Crystal record: Ru3NbMo2N6 (P3m1)

This crystal was modelled from Ta3NbMo2N6 (P3m1; itself made from MoN by substitution) by replacing Ta by Ru.

Method
We optimised the atoms and lattice with plane-wave r2SCAN in VASP, keeping the symmetry. For comparison we relaxed it with PBEsol (VASP) and the machine-learned potential PET-OMat-S.

Computing times, on virtual CPUs of a shared server
Method | k-points | One run
r2SCAN (VASP) | 14×14×2 | not given
r2SCAN (GPAW) | 14×14×2 | 6.3 min on 8 CPUs
PBEsol (VASP) | 14×14×2 | not given
PET-OMat-S | n/a | under 1 s on 1 CPU
One run is the wall time to compute the 12-atom cell from scratch, at fixed geometry with those k-points, plus any analysis of its bands, orbitals and charges, which differs between methods.

The density of states is a broadened average over interpolated bands, and can be 20% or more from the value at the Fermi level itself.

Structure
data_Ru3NbMo2N6
_symmetry_space_group_name_H-M 'P3m1'
_symmetry_Int_Tables_number 156
_cell_length_a 2.94
_cell_length_b 2.94
_cell_length_c 16.443
_cell_angle_alpha 90
_cell_angle_beta 90
_cell_angle_gamma 120
loop_
_atom_site_label
_atom_site_fract_x
_atom_site_fract_y
_atom_site_fract_z
N1 0.6667 0.3333 0.0727
N2 0.3333 0.6667 0.2467
N3 0.6667 0.3333 0.4163
N4 0.3333 0.6667 0.5796
N5 0.6667 0.3333 0.7467
N6 0.3333 0.6667 0.9055
Nb1 0 0 0.3385
Mo1 0 0 0.164
Mo2 0 0 0.6729
Ru1 0 0 0.0034
Ru2 0 0 0.5107
Ru3 0 0 0.8432

Stability
At 0 K, PET-OMat-S finds no imaginary vibration in a supercell of 48 atoms.

Properties
Property | r2SCAN | PBEsol | PET-OMat-S
Formation energy (eV/atom) | −0.115 | −0.176 | −0.049
Volume per atom (Å³) | 10.26 | 9.84 | 10.46
Bulk modulus (GPa) | n/a | n/a | 213
Density of states within 0.4 eV of E_F (states/eV per atom) | 0.68 | 0.74 | n/a

It has no band gap in r2SCAN.